Relaxed structures: SiC

The amount of B in SiC was varied, by putting it in place of one C atom (site 3 of 7) in cells of 28 and 14 atoms. In each cell the atoms and the lattice relaxed.

SiC (Cm), relaxed in r2SCAN (our DFT code):
{"group": "Cm", "cell": {"a": 23.036, "b": 2.998, "c": 4.353, "beta": 100.49}, "sites": [["C", "2a", 0.0605, 0.5, 0.0422], ["C", "2a", 0.1321, 0, 0.6104], ["C", "2a", 0.3084, 0, 0.7954], ["C", "2a", 0.3642, 0, 0.6295], ["C", "2a", 0.3651, 0.5, 0.4151], ["C", "2a", 0.4218, 0, 0.9015], ["C", "2a", 0.4959, 0.5, 0.4767], ["Si", "2a", 0.0642, 0, 0.2947], ["Si", "2a", 0.1262, 0.5, 0.8501], ["Si", "2a", 0.2155, 0.5, 0.1831], ["Si", "2a", 0.2203, 0, 0.5958], ["Si", "2a", 0.3062, 0.5, 0.0527], ["Si", "2a", 0.427, 0.5, 0.1742], ["Si", "2a", 0.4927, 0, 0.7285]]}

SiC (Cm), relaxed in PBEsol (our DFT code):
{"group": "Cm", "cell": {"a": 23.036, "b": 2.984, "c": 4.344, "beta": 100.4}, "sites": [["C", "2a", 0.0602, 0.5, 0.0401], ["C", "2a", 0.1326, 0, 0.6073], ["C", "2a", 0.3088, 0, 0.7941], ["C", "2a", 0.3642, 0, 0.6289], ["C", "2a", 0.3652, 0.5, 0.4195], ["C", "2a", 0.4211, 0, 0.899], ["C", "2a", 0.4958, 0.5, 0.475], ["Si", "2a", 0.0643, 0, 0.2945], ["Si", "2a", 0.126, 0.5, 0.8489], ["Si", "2a", 0.2154, 0.5, 0.1824], ["Si", "2a", 0.2208, 0, 0.6037], ["Si", "2a", 0.3066, 0.5, 0.0547], ["Si", "2a", 0.4267, 0.5, 0.1737], ["Si", "2a", 0.4923, 0, 0.7281]]}

SiC (Cm), relaxed in r2SCAN+D4 (our DFT code):
{"group": "Cm", "cell": {"a": 22.986, "b": 2.991, "c": 4.343, "beta": 100.49}, "sites": [["C", "2a", 0.0604, 0.5, 0.0421], ["C", "2a", 0.1321, 0, 0.6102], ["C", "2a", 0.3083, 0, 0.7951], ["C", "2a", 0.3642, 0, 0.6293], ["C", "2a", 0.3651, 0.5, 0.415], ["C", "2a", 0.4218, 0, 0.9014], ["C", "2a", 0.4959, 0.5, 0.4767], ["Si", "2a", 0.0643, 0, 0.2949], ["Si", "2a", 0.1262, 0.5, 0.8503], ["Si", "2a", 0.2155, 0.5, 0.1832], ["Si", "2a", 0.2203, 0, 0.5966], ["Si", "2a", 0.3062, 0.5, 0.0527], ["Si", "2a", 0.427, 0.5, 0.1741], ["Si", "2a", 0.4926, 0, 0.7285]]}

SiC (Cm), relaxed in HSE06 (our DFT code):
{"group": "Cm", "cell": {"a": 22.973, "b": 2.984, "c": 4.344, "beta": 100.47}, "sites": [["C", "2a", 0.0041, 0, 0.5239], ["C", "2a", 0.0787, 0.5, 0.0998], ["C", "2a", 0.1349, 0, 0.582], ["C", "2a", 0.1359, 0.5, 0.3715], ["C", "2a", 0.1916, 0.5, 0.2054], ["C", "2a", 0.3675, 0.5, 0.3905], ["C", "2a", 0.4396, 0, 0.9586], ["Si", "2a", 0.0076, 0.5, 0.2715], ["Si", "2a", 0.0731, 0, 0.8258], ["Si", "2a", 0.1936, 0, 0.9465], ["Si", "2a", 0.2795, 0.5, 0.4025], ["Si", "2a", 0.2845, 0, 0.8166], ["Si", "2a", 0.3738, 0, 0.1503], ["Si", "2a", 0.4356, 0.5, 0.705]]}

SiC (Cm), relaxed in HSEsol (our DFT code):
{"group": "Cm", "cell": {"a": 22.9, "b": 2.97, "c": 4.327, "beta": 100.44}, "sites": [["C", "2a", 0.0603, 0.5, 0.041], ["C", "2a", 0.1327, 0, 0.6088], ["C", "2a", 0.3084, 0, 0.794], ["C", "2a", 0.3641, 0, 0.628], ["C", "2a", 0.3652, 0.5, 0.4188], ["C", "2a", 0.4212, 0, 0.8997], ["C", "2a", 0.4959, 0.5, 0.4758], ["Si", "2a", 0.0644, 0, 0.295], ["Si", "2a", 0.1261, 0.5, 0.8495], ["Si", "2a", 0.2155, 0.5, 0.1834], ["Si", "2a", 0.2206, 0, 0.5994], ["Si", "2a", 0.3065, 0.5, 0.054], ["Si", "2a", 0.4268, 0.5, 0.1742], ["Si", "2a", 0.4924, 0, 0.7285]]}

SiC (Cm), relaxed in LDA (CP2K):
{"group": "Cm", "cell": {"a": 22.824, "b": 2.962, "c": 4.311, "beta": 100.43}, "sites": [["C", "2a", 0.0604, 0.5, 0.0414], ["C", "2a", 0.1325, 0, 0.6093], ["C", "2a", 0.3085, 0, 0.7942], ["C", "2a", 0.3641, 0, 0.6277], ["C", "2a", 0.3651, 0.5, 0.4181], ["C", "2a", 0.4213, 0, 0.8996], ["C", "2a", 0.4959, 0.5, 0.476], ["Si", "2a", 0.0644, 0, 0.2951], ["Si", "2a", 0.1262, 0.5, 0.8501], ["Si", "2a", 0.2155, 0.5, 0.1825], ["Si", "2a", 0.2205, 0, 0.5992], ["Si", "2a", 0.3064, 0.5, 0.0542], ["Si", "2a", 0.4268, 0.5, 0.174], ["Si", "2a", 0.4925, 0, 0.7287]]}

B substituting for C (site 3 of 7) in SiC (Cm), 7.14% B, relaxed in r2SCAN (our DFT code):
28
Lattice="-0.8852 -3.0413 4.3442 0.885 -3.0421 -4.3448 10.4443 1.5216 4.3538" pbc="T T T"
Si 2.26 -3.066 -2.96
C 0.509 -3.035 -2.211
C 3.369 -3.109 -1.397
Si 0.396 -4.564 -1.108
Si 0.386 -1.519 -1.094
B 3.216 -1.52 -0.462
C 1.738 -4.563 0.255
C 1.663 -1.52 0.272
Si 6.247 -1.522 0.631
Si 9.699 -1.521 0.747
C 4.232 -4.563 0.776
C 4.355 -1.521 0.841
Si 1.375 -3.017 1.382
C 7.96 -1.52 1.565
Si 4.022 -3.028 1.88
Si 4.019 -0.014 1.879
C -0.378 -3.048 2.128
Si 7.914 -3.049 2.623
Si 7.905 0.009 2.623
C 2.485 -2.975 2.947
Si 5.772 -3.098 3.314
Si 5.766 0.057 3.311
C 2.324 -1.52 3.862
C 9.114 -3.045 4.036
C 9.094 0.006 4.035
Si 5.334 -1.52 4.892
Si 8.812 -1.519 5.08
C 7.067 -1.52 5.874

B substituting for C (site 3 of 7) in SiC (Cm), 7.14% B, relaxed in PBEsol (our DFT code):
28
Lattice="-0.8823 -3.0241 4.3248 0.8825 -3.0242 -4.3249 10.4775 1.5116 4.3471" pbc="T T T"
Si 2.266 -3.047 -2.944
C 0.515 -3.017 -2.204
C 3.367 -3.099 -1.369
Si 0.406 -4.538 -1.1
Si 0.394 -1.51 -1.088
B 3.22 -1.512 -0.462
C 1.757 -4.537 0.254
C 1.68 -1.511 0.269
Si 6.248 -1.514 0.674
C 4.219 -4.536 0.762
C 4.348 -1.511 0.824
Si 9.732 -1.513 0.755
Si 1.384 -3.001 1.378
C 7.991 -1.512 1.555
Si 4.016 -3.01 1.876
Si 4.013 -0.014 1.875
C -0.367 -3.031 2.114
Si 7.953 -3.035 2.62
Si 7.943 0.009 2.62
C 2.487 -2.949 2.956
Si 5.796 -3.084 3.294
Si 5.788 0.059 3.292
C 2.326 -1.512 3.847
C 9.158 -3.029 4.026
C 9.137 0.004 4.025
Si 5.33 -1.513 4.919
Si 8.848 -1.512 5.068
C 7.101 -1.513 5.841

B substituting for C (site 3 of 7) in SiC (Cm), 7.14% B, relaxed in r2SCAN+D4 (our DFT code):
28
Lattice="-0.883 -3.0341 4.3343 0.8826 -3.0351 -4.3351 10.4225 1.5184 4.345" pbc="T T T"
Si 2.254 -3.059 -2.953
C 0.508 -3.028 -2.206
C 3.362 -3.104 -1.395
Si 0.396 -4.553 -1.105
Si 0.386 -1.516 -1.092
B 3.209 -1.517 -0.46
C 1.734 -4.552 0.255
C 1.659 -1.516 0.272
Si 6.234 -1.518 0.632
Si 9.679 -1.517 0.746
C 4.223 -4.552 0.773
C 4.346 -1.517 0.839
Si 1.371 -3.01 1.379
C 7.943 -1.516 1.561
Si 4.013 -3.021 1.875
Si 4.011 -0.014 1.875
C -0.377 -3.041 2.123
Si 7.898 -3.042 2.618
Si 7.889 0.009 2.619
C 2.48 -2.966 2.94
Si 5.76 -3.09 3.307
Si 5.754 0.057 3.304
C 2.319 -1.516 3.853
C 9.096 -3.037 4.028
C 9.076 0.006 4.027
Si 5.322 -1.516 4.885
Si 8.793 -1.515 5.069
C 7.052 -1.516 5.86

B substituting for C (site 3 of 7) in SiC (Cm), 7.14% B, relaxed in HSE06 (our DFT code):
28
Lattice="-0.8835 -3.0291 4.3338 0.883 -3.0302 -4.3346 10.4199 1.5162 4.3429" pbc="T T T"
Si 2.255 -3.054 -2.951
C 0.508 -3.023 -2.207
C 3.36 -3.105 -1.385
Si 0.401 -4.546 -1.103
Si 0.389 -1.513 -1.09
B 3.211 -1.514 -0.462
C 1.745 -4.545 0.254
C 1.665 -1.514 0.271
Si 6.23 -1.516 0.634
Si 9.676 -1.514 0.743
C 4.215 -4.545 0.769
C 4.343 -1.515 0.835
Si 1.372 -3.005 1.381
C 7.939 -1.513 1.555
Si 4.005 -3.016 1.873
Si 4.003 -0.015 1.873
C -0.379 -3.036 2.121
Si 7.9 -3.036 2.615
Si 7.891 0.009 2.615
C 2.477 -2.955 2.949
Si 5.76 -3.082 3.301
Si 5.754 0.054 3.3
C 2.319 -1.514 3.852
C 9.096 -3.032 4.025
C 9.076 0.006 4.023
Si 5.313 -1.514 4.892
Si 8.789 -1.512 5.066
C 7.044 -1.513 5.855

B substituting for C (site 3 of 7) in SiC (Cm), 7.14% B, relaxed in HSEsol (our DFT code):
28
Lattice="-0.8802 -3.016 4.3175 0.8795 -3.0174 -4.3187 10.3862 1.5103 4.3281" pbc="T T T"
Si 2.248 -3.041 -2.94
C 0.506 -3.01 -2.2
C 3.347 -3.095 -1.378
Si 0.401 -4.527 -1.098
Si 0.389 -1.507 -1.086
B 3.201 -1.508 -0.462
C 1.742 -4.526 0.253
C 1.661 -1.507 0.27
Si 6.208 -1.509 0.636
Si 9.644 -1.507 0.742
C 4.199 -4.526 0.764
C 4.328 -1.509 0.829
Si 1.367 -2.993 1.376
C 7.913 -1.506 1.547
Si 3.989 -3.003 1.865
Si 3.988 -0.015 1.866
C -0.377 -3.023 2.113
Si 7.877 -3.023 2.606
Si 7.868 0.009 2.606
C 2.468 -2.939 2.94
Si 5.741 -3.067 3.289
Si 5.735 0.054 3.288
C 2.312 -1.507 3.837
C 9.069 -3.018 4.011
C 9.048 0.007 4.009
Si 5.294 -1.506 4.882
Si 8.76 -1.505 5.048
C 7.021 -1.506 5.832

B substituting for C (site 3 of 7) in SiC (Cm), 7.14% B, relaxed in LDA (CP2K):
28
Lattice="-0.8759 -3.0049 4.2951 0.8757 -3.0058 -4.2958 10.3687 1.5035 4.3116" pbc="T T T"
Si 2.244 -3.028 -2.925
C 0.507 -2.998 -2.188
C 3.341 -3.082 -1.369
Si 0.396 -4.51 -1.093
Si 0.386 -1.501 -1.08
B 3.193 -1.502 -0.462
C 1.735 -4.508 0.25
C 1.657 -1.502 0.267
Si 6.193 -1.504 0.644
Si 9.628 -1.503 0.745
C 4.187 -4.508 0.76
C 4.314 -1.503 0.824
Si 1.368 -2.982 1.368
C 7.903 -1.501 1.546
Si 3.983 -2.992 1.861
Si 3.981 -0.014 1.861
C -0.369 -3.012 2.102
Si 7.862 -3.013 2.6
Si 7.853 0.009 2.6
C 2.466 -2.929 2.927
Si 5.733 -3.06 3.273
Si 5.726 0.056 3.271
C 2.306 -1.502 3.817
C 9.054 -3.008 3.995
C 9.034 0.006 3.994
Si 5.285 -1.502 4.863
Si 8.75 -1.501 5.029
C 7.02 -1.502 5.807

B substituting for C (site 3 of 7) in SiC (Cm), 14.3% B, relaxed in r2SCAN (our DFT code):
14
Lattice="0 3.046 0 -0.8956 0 4.3854 10.4311 -1.523 4.3668" pbc="T T T"
Si 1.36 0 1.388
Si 4.016 0 1.869
C -0.389 0 2.166
C 2.488 0 2.926
Si 5.75 0 3.332
Si -0.511 1.523 3.282
B 2.308 1.523 3.85
C 9.078 0 4.062
C 0.775 1.523 4.655
Si 5.353 1.523 4.974
Si 8.797 1.523 5.12
C 3.46 1.523 5.214
C 7.058 1.523 5.94
Si 6.999 0 7.022

B substituting for C (site 3 of 7) in SiC (Cm), 14.3% B, relaxed in PBEsol (our DFT code):
14
Lattice="0 3.0365 0 -0.8936 0 4.3722 10.4337 -1.5183 4.359" pbc="T T T"
Si 1.364 0 1.387
Si 4.001 0 1.859
C -0.385 0 2.159
C 2.483 0 2.935
Si 5.752 0 3.316
Si -0.501 1.518 3.276
B 2.314 1.518 3.84
C 9.091 0 4.055
C 0.79 1.518 4.643
Si 5.343 1.518 4.984
Si 8.803 1.518 5.109
C 3.439 1.518 5.181
C 7.063 1.518 5.917
Si 7.012 0 7.005

B substituting for C (site 3 of 7) in SiC (Cm), 14.3% B, relaxed in r2SCAN+D4 (our DFT code):
14
Lattice="0 3.0389 0 -0.8936 0 4.3758 10.4095 -1.5195 4.3577" pbc="T T T"
Si 1.357 0 1.384
Si 4.007 0 1.866
C -0.389 0 2.161
C 2.483 0 2.919
Si 5.738 0 3.325
Si -0.51 1.519 3.275
B 2.302 1.519 3.841
C 9.059 0 4.054
C 0.773 1.519 4.645
Si 5.343 1.519 4.965
Si 8.779 1.519 5.109
C 3.454 1.519 5.204
C 7.043 1.519 5.927
Si 6.985 0 7.008

B substituting for C (site 3 of 7) in SiC (Cm), 14.3% B, relaxed in HSE06 (our DFT code):
14
Lattice="0 3.0357 0 -0.8965 0 4.3746 10.4099 -1.5178 4.3495" pbc="T T T"
Si 1.355 0 1.386
Si 3.998 0 1.859
C -0.39 0 2.161
C 2.482 0 2.926
Si 5.74 0 3.313
Si -0.509 1.518 3.277
B 2.299 1.518 3.838
C 9.063 0 4.045
C 0.778 1.518 4.646
Si 5.336 1.518 4.965
Si 8.778 1.518 5.1
C 3.449 1.518 5.198
C 7.04 1.518 5.914
Si 6.989 0 6.997

B substituting for C (site 3 of 7) in SiC (Cm), 14.3% B, relaxed in HSEsol (our DFT code):
14
Lattice="0 3.0236 0 -0.8941 0 4.3589 10.3737 -1.5118 4.3322" pbc="T T T"
Si 1.349 0 1.382
Si 3.98 0 1.85
C -0.389 0 2.154
C 2.473 0 2.918
Si 5.72 0 3.299
Si -0.506 1.512 3.266
B 2.292 1.512 3.823
C 9.033 0 4.029
C 0.776 1.512 4.631
Si 5.315 1.512 4.949
Si 8.747 1.512 5.081
C 3.434 1.512 5.175
C 7.015 1.512 5.889
Si 6.966 0 6.97

B substituting for C (site 3 of 7) in SiC (Cm), 14.3% B, relaxed in LDA (CP2K):
14
Lattice="0 3.0145 0 -0.8872 0 4.3386 10.3407 -1.5072 4.3217" pbc="T T T"
Si 1.35 0 1.376
Si 3.973 0 1.846
C -0.384 0 2.144
C 2.466 0 2.904
Si -0.503 1.507 3.25
Si 5.7 0 3.29
B 2.294 1.507 3.81
C 9.004 0 4.021
C 0.776 1.507 4.607
Si 5.301 1.507 4.931
C 3.419 1.507 5.147
Si 8.721 1.507 5.068
C 6.996 1.507 5.874
Si 6.943 0 6.95
